Hexagonal Ta5NbC6 from first principles

This crystal was derived from Ta5NbN6 (P-6; itself made from TaN by substitution) by replacing N by C.

How was it computed?
Structure relaxed by PBE in the program GPAW. Also run on that structure: rSCAN (VASP). Relaxed separately: the machine-learned potential SevenNet-0 and BLYP (VASP).

Computing times, on virtual CPUs of a shared server
Method | k-points | One run
PBE (GPAW) | 8×8×6 | 2.5 min on 8 CPUs
BLYP (VASP) | 8×8×6 | not given
rSCAN (VASP) | 8×8×6 | not given
SevenNet-0 | n/a | under 1 s on 1 CPU
One run is the wall time to compute the 12-atom cell from scratch, at fixed geometry with those k-points, plus any analysis of its bands, orbitals and charges, which differs between methods.

The density of states is a broadened average over interpolated bands, and can be 20% or more from the value at the Fermi level itself. The formation energy's elemental references include diamond-cubic C.

Where are the atoms?
The crystal is hexagonal (P-6). Its primitive cell in extended XYZ format, in Å:
12
Lattice="5.3021 0 0 -2.651 4.5917 0 0 0 6.0361" pbc="T T T"
C -0.5 1.531 4.543
C -1.075 4.26 4.543
C 1.576 3.393 4.543
C -0.5 1.531 1.493
C -1.075 4.26 1.493
C 1.576 3.393 1.493
Nb 0 0 3.018
Ta 2.651 1.531 4.434
Ta 0 0 0
Ta 0 3.061 0
Ta 2.651 1.531 1.602
Ta 0 3.061 3.018

What is known of its stability?
At 0 K, SevenNet-0 finds no imaginary vibration in a supercell of 48 atoms.

What does the calculation predict?
Property | PBE | SevenNet-0 | rSCAN | BLYP
Formation energy (eV/atom) | −0.147 | −0.202 | n/a | −0.212
Volume per atom (Å³) | 12.25 | 12.17 | n/a | 12.85
Bulk modulus (GPa) | n/a | 306 | n/a | n/a
Density of states within 0.4 eV of E_F (states/eV per atom) | 0.51 | n/a | 0.44 | 0.50

It has no band gap in PBE, and the states at the Fermi level are mainly Ta d.